Relaxed structures: Pb2SSe

Biaxial strain was applied to Pb2SSe in the (0001) plane. Positive strain is tensile. Indices refer to the conventional cell of the ordered crystal (R-3m). On the cubic axes of the simpler crystal in which S and Se aren't told apart, (0001) is of the type {111}. The atoms and the rest of the lattice relaxed, so that the only stress is the imposed one.

Pb2SSe (R-3m), +3% biaxial strain in the (0001) plane, relaxed in PBEsol (VASP):
{"group": "R-3m", "cell": {"a": 4.372, "c": 20.096}, "sites": [["Pb", "6c", 0, 0, 0.2466], ["S", "3b", 0, 0, 0.5], ["Se", "3a", 0, 0, 0]]}

Pb2SSe (R-3m), +4.5% biaxial strain in the (0001) plane, relaxed in PBEsol (VASP):
{"group": "R-3m", "cell": {"a": 4.435, "c": 19.739}, "sites": [["Pb", "6c", 0, 0, 0.2535], ["S", "3a", 0, 0, 0], ["Se", "3b", 0, 0, 0.5]]}

Pb2SSe (R-3m), +4.5% biaxial strain in the (0001) plane, other dimensions held, relaxed in PBEsol (VASP):
{"group": "R-3m", "cell": {"a": 4.435, "c": 20.784}, "sites": [["Pb", "6c", 0, 0, 0.2533], ["S", "3a", 0, 0, 0], ["Se", "3b", 0, 0, 0.5]]}
